Crystal record: NbTiSiGe (Pm)

This crystal was modelled from ZrTiSiGe (Pm; itself made from TiSi by substitution) by replacing Zr by Nb.

How was it computed?
GPAW relaxed the cell in LDA, with GPAW's LDA PAW data sets, plane waves to 550 eV, Gaussian smearing of 0.1 eV. A copy was also relaxed with the machine-learned potential SevenNet-0.

Computing times, on virtual CPUs of a shared server
Method | k-points | One run
LDA (GPAW) | 7×10×5 | 2.2 min on 6 CPUs
r2SCAN+rVV10 (VASP) | 7×10×5 | not given
SevenNet-0 | n/a | under 1 s on 1 CPU
One run is the wall time to compute the 8-atom cell from scratch, at fixed geometry with those k-points, plus any analysis of its bands, orbitals and charges, which differs between methods.

The density of states is a broadened average over interpolated bands, and can be 20% or more from the value at the Fermi level itself.

What does the calculation predict?
Method | Formation energy (eV/atom) | Volume per atom (Å³) | Bulk modulus (GPa) | Density of states at E_F (states/eV per atom)
LDA | −0.623 | 15.05 | n/a | 0.56
SevenNet-0 | −0.634 | 15.86 | 141 | n/a

It has no band gap in LDA, and the states at the Fermi level are mainly Ti d and Nb d.

What is known of its stability?
At 0 K, SevenNet-0 finds no imaginary vibration in a supercell of 64 atoms.

Where are the atoms?
data_NbTiSiGe
_symmetry_space_group_name_H-M 'Pm'
_symmetry_Int_Tables_number 6
_cell_length_a 5.022
_cell_length_b 3.682
_cell_length_c 6.512
_cell_angle_alpha 90
_cell_angle_beta 90.16
_cell_angle_gamma 90
loop_
_atom_site_label
_atom_site_fract_x
_atom_site_fract_y
_atom_site_fract_z
Si1 0.3495 0 0.1973
Si2 0.8545 0.5 0.7932
Ti1 0.0668 0 0.5778
Ti2 0.3277 0.5 0.9284
Ge1 0.5427 0 0.7079
Ge2 0.0537 0.5 0.3022
Nb1 0.5677 0.5 0.4244
Nb2 0.8313 0 0.0688